Relaxed structures: LaHfCoAu

In LaHfCoAu, every Hf atom was replaced by Ti or Ta. Each began in the structure of LaHfCoAu, and the atoms and the lattice relaxed within its symmetry.

LaTaCoAu (Amm2), held on the lattice of LaHfCoAu, relaxed in PBEsol (VASP):
{"group": "Amm2", "cell": {"a": 4.478, "b": 3.646, "c": 9.919}, "sites": [["Au", "2b", 0.5, 0, 0.0745], ["Co", "2a", 0, 0, 0.903], ["La", "2a", 0, 0, 0.6602], ["Ta", "2b", 0.5, 0, 0.3623]]}
